Relaxed structures: GaB2As3

Films of GaB2As3 with (100) faces were cut to different thicknesses. Each has the bulk's composition, and bare surfaces. Indices refer to the conventional cell of the ordered crystal (Imm2). On the cubic axes of the simpler crystal in which B and Ga aren't told apart, (100) is of the type {110}. The in-plane lattice was held at the bulk's, and all atoms relaxed.

The (100) surface of GaB2As3 (Imm2), 3.6 Å film, relaxed in r2SCAN (VASP):
12
Lattice="10.7491 0 0 0 5.1288 0 0 0 14.7944" pbc="T T F"
As 5.375 3.026 6.336
As 2.028 2.618 6.387
As 8.721 2.618 6.387
Ga 0 3.629 7.138
B 3.621 3.671 7.142
B 7.129 3.671 7.142
B 1.754 1.106 7.652
Ga 5.375 1.064 7.656
B 8.995 1.106 7.652
As 3.346 0.054 8.408
As 7.403 0.054 8.408
As 0 0.461 8.459

The (100) surface of GaB2As3 (Imm2), 3.6 Å film, relaxed in PBE (GPAW):
12
Lattice="10.8415 0 0 0 5.1825 0 0 0 14.7944" pbc="T T F"
As 5.421 3.076 6.329
As 2.07 2.637 6.366
As 8.772 2.637 6.366
Ga 0 3.658 7.127
B 3.654 3.713 7.148
B 7.188 3.713 7.148
B 1.767 1.121 7.647
B 9.074 1.121 7.647
Ga 5.421 1.067 7.668
As 3.351 0.046 8.429
As 7.491 0.046 8.429
As 0 0.485 8.465

The (100) surface of GaB2As3 (Imm2), 5.4 Å film, relaxed in r2SCAN (VASP):
18
Lattice="10.7491 0 0 0 5.1288 0 0 0 16.5888" pbc="T T F"
As 5.375 2.894 6.176
As 2.086 2.421 6.392
As 8.664 2.421 6.392
Ga 0 3.634 6.729
B 3.642 3.667 6.912
B 7.107 3.667 6.912
As 3.444 0.04 8.294
As 7.306 0.04 8.294
As 0 0.4 8.294
B 1.811 1.442 8.294
B 8.938 1.442 8.294
Ga 5.375 1.542 8.294
B 3.642 3.667 9.677
B 7.107 3.667 9.677
Ga 0 3.634 9.86
As 2.086 2.421 10.196
As 8.664 2.421 10.196
As 5.375 2.894 10.413

The (100) surface of GaB2As3 (Imm2), 5.4 Å film, relaxed in PBE (GPAW):
18
Lattice="10.8415 0 0 0 5.1825 0 0 0 16.5888" pbc="T T F"
As 5.421 2.947 6.135
As 2.134 2.429 6.384
As 8.708 2.429 6.384
Ga 0 3.655 6.719
B 3.685 3.701 6.921
B 7.156 3.701 6.921
As 3.473 0.037 8.294
As 7.369 0.037 8.294
As 0 0.421 8.294
B 1.827 1.467 8.294
B 9.014 1.467 8.294
Ga 5.421 1.604 8.294
B 3.685 3.701 9.668
B 7.156 3.701 9.668
Ga 0 3.655 9.87
As 2.134 2.429 10.204
As 8.708 2.429 10.204
As 5.421 2.947 10.453

The (100) surface of GaB2As3 (Imm2), 7.2 Å film, relaxed in r2SCAN (VASP):
24
Lattice="10.7491 0 0 0 5.1288 0 0 0 18.3831" pbc="T T F"
As 5.375 2.918 6.225
As 2.095 2.402 6.407
As 8.654 2.402 6.407
Ga 0 3.575 6.779
B 3.621 3.646 6.978
B 7.128 3.646 6.978
As 0 0.356 8.227
Ga 5.375 1.426 8.202
B 1.817 1.365 8.257
B 8.932 1.365 8.257
As 3.42 5.119 8.356
As 7.329 5.119 8.356
As 1.954 2.555 10.027
As 8.795 2.555 10.027
B 3.557 3.929 10.126
B 7.192 3.929 10.126
As 5.375 2.92 10.156
Ga 0 3.99 10.181
B 1.753 1.082 11.405
B 8.996 1.082 11.405
Ga 5.375 1.01 11.604
As 3.28 4.966 11.976
As 7.47 4.966 11.976
As 0 0.354 12.158

The (100) surface of GaB2As3 (Imm2), 7.2 Å film, relaxed in PBE (GPAW):
24
Lattice="10.8415 0 0 0 5.1825 0 0 0 18.3831" pbc="T T F"
As 5.421 2.979 6.181
As 2.145 2.409 6.387
As 8.697 2.409 6.387
Ga 0 3.592 6.759
B 3.658 3.685 6.968
B 7.183 3.685 6.968
As 0 0.378 8.209
B 1.835 1.381 8.249
B 9.007 1.381 8.249
Ga 5.421 1.456 8.191
As 3.44 5.166 8.356
As 7.402 5.166 8.356
As 1.981 2.575 10.027
As 8.86 2.575 10.027
B 3.586 3.972 10.134
B 7.256 3.972 10.134
As 5.421 2.969 10.174
Ga 0 4.047 10.192
B 1.763 1.094 11.415
B 9.079 1.094 11.415
Ga 5.421 1 11.624
As 3.276 5 11.996
As 7.565 5 11.996
As 0 0.387 12.202
